Sr2BiNbTe6 (P-3m1)

Sr2BiNbTe6 was built from Ba2SbNbSe6 (P-3m1; itself made from BaZrSe3 by substitution) by replacing Se by Te, then replacing Ba by Sr, then replacing Sb by Bi.

We optimised the atoms and lattice with plane-wave PBEsol in GPAW, keeping the symmetry. For comparison we relaxed it with the machine-learned potential MACE-MPA-0.

Computing times, on virtual CPUs of a shared server
Method | k-points | One run
PBEsol (GPAW) | 5×5×4 | 6 min on 2 CPUs
LAK (VASP) | 5×5×4 | not given
MACE-MPA-0 | n/a | under 1 s on 1 CPU
One run is the wall time to compute the 10-atom cell from scratch, at fixed geometry with those k-points, plus any analysis of its bands, orbitals and charges, which differs between methods.

A machine-learned potential finds that this structure, once disturbed, distorts and gains at least 118 meV per atom.

The crystal is trigonal (P-3m1). Its primitive cell in JSON:
{"lattice_angstrom": [[7.3771, 0.0, 0.0], [-3.6886, 6.3888, 0.0], [0.0, 0.0, 7.4496]], "species": ["Te", "Te", "Te", "Te", "Te", "Te", "Nb", "Bi", "Sr", "Sr"], "fractional": [[0.8239, 0.6478, 0.776], [0.3522, 0.1761, 0.776], [0.8239, 0.1761, 0.776], [0.1761, 0.3522, 0.224], [0.6478, 0.8239, 0.224], [0.1761, 0.8239, 0.224], [0.0, 0.0, 0.0], [0.0, 0.0, 0.5], [0.6667, 0.3333, 0.1522], [0.3333, 0.6667, 0.8478]]}

At 0 K, MACE-MPA-0 finds it unstable, with imaginary vibration at the zone centre (down to 52i cm⁻¹).

Method | Formation energy (eV/atom) | Volume per atom (Å³)
PBEsol | −0.565 | 35.11
MACE-MPA-0 | −0.646 | 37.31

It has no band gap in PBEsol.